Crystal record: HfVSi2C4 (P3m1)

HfVSi2C4 was modelled from HfMoSi2C4 (P3m1; itself made from SiC by substitution) by replacing Mo by V.

Method
We optimised the atoms and lattice with plane-wave r2SCAN in our DFT code, keeping the symmetry. For comparison we relaxed it with the hybrid HSE06 (our DFT code) and PBEsol (our DFT code).

Computing times, on virtual CPUs of a shared AMD EPYC server
Method | k-points | One run
r2SCAN (our DFT code) | 13×13×3 | 49 s on 1 CPU
PBEsol (our DFT code) | 13×13×3 | 23 s on 1 CPU
r2SCAN+SOC (VASP) | 13×13×3 | not given
MS-PBEl (VASP) | 13×13×3 | not given
TPSS (VASP) | 13×13×3 | not given
HSE06 (our DFT code) | 11×11×3 | 48 s on 4 CPUs
RPA@r2SCAN (VASP) | n/a | not given
PBEsol+DMFT (w2dynamics) | 16×16×4 | not given
One run is the wall time to compute the 8-atom cell from scratch, at fixed geometry with those k-points, plus any analysis of its bands, orbitals and charges, which differs between methods. The RPA's time for a cell covers about twenty starts of its program, on the primitive cell and several k-meshes, which count as one run. DMFT's k-points and times are for primitive cells, which can have fewer atoms, and one run covers its bands and all the iterations of its loop.

A machine-learned potential finds that this structure, once disturbed, distorts and gains at least 94 meV per atom. The formation energy's elemental references include diamond-cubic C. HSE06 tends to make a metal's bands too wide and its moments too large, so a GGA is often nearer to measurement. The density of states is a broadened average over interpolated bands, and can be 20% or more from the value at the Fermi level itself.

Properties
Formation energy (eV/atom): r2SCAN gives −0.149, HSE06 gives −0.072, PBEsol gives −0.022
Volume per atom (Å³): r2SCAN gives 11.93, HSE06 gives 11.86, PBEsol gives 11.80
Density of states at E_F (states/eV per atom): r2SCAN gives 0.26, HSE06 gives 0.16, PBEsol gives 0.28
Highest phonon at Γ (cm⁻¹): r2SCAN gives 888, HSE06 gives 906, PBEsol gives 874

It has no band gap in r2SCAN, and the states at the Fermi level are mainly V d and C p. It has none in HSE06 either. Dynamical mean-field theory (PBEsol+DMFT in w2dynamics; U = 4.9 eV and J = 0.64 eV on V d) describes the paramagnet at 600 K. Such results depend on U and J. The paramagnet is a Fermi liquid. It has a mass enhancement of 1.1 and no large unscreened d moment.

Stability
At 0 K, r2SCAN finds no imaginary vibration at the zone centre, though PBEsol finds almost no stiffness against one strain. The RPA's numerical error is about 5 meV per atom in a crystal with a clear gap and 15 in one without, or at times three times that, so it doesn't resolve smaller differences. In RPA@r2SCAN (VASP), at the r2SCAN geometry, this crystal's formation energy from the elements is −0.052 eV/atom.

Structure
The crystal is trigonal (P3m1). Its primitive cell in POSCAR format:
HfVSi2C4
1.0
-1.6056 2.781 0
-1.6056 -2.781 0
0 0 10.6902
C Si V Hf
4 2 1 1
Direct
0 0 0.7378
0.6667 0.3333 0.2773
0.3333 0.6667 0.5069
0.3333 0.6667 0.9794
0.6667 0.3333 0.4501
0.3333 0.6667 0.6852
0 0 0.9259
0.3333 0.6667 0.1895